Relaxed structures: CeNi5

The crystal structure of CeNi5 at 12 GPa was changed from P6/mmm to Imm2 or Cccm. The composition was held, and the atoms and the lattice relaxed at 12 GPa within each structure's symmetry.

CeNi5 (P6/mmm), at 12 GPa, started as P6/mmm, spin-polarized, relaxed in PBEsol:
{"group": "P6/mmm", "cell": {"a": 4.709, "c": 3.865}, "sites": [["Ce", "1a", 0, 0, 0], ["Ni", "2c", "1/3", "2/3", 0], ["Ni", "3g", 0, 0.5, 0.5]]}
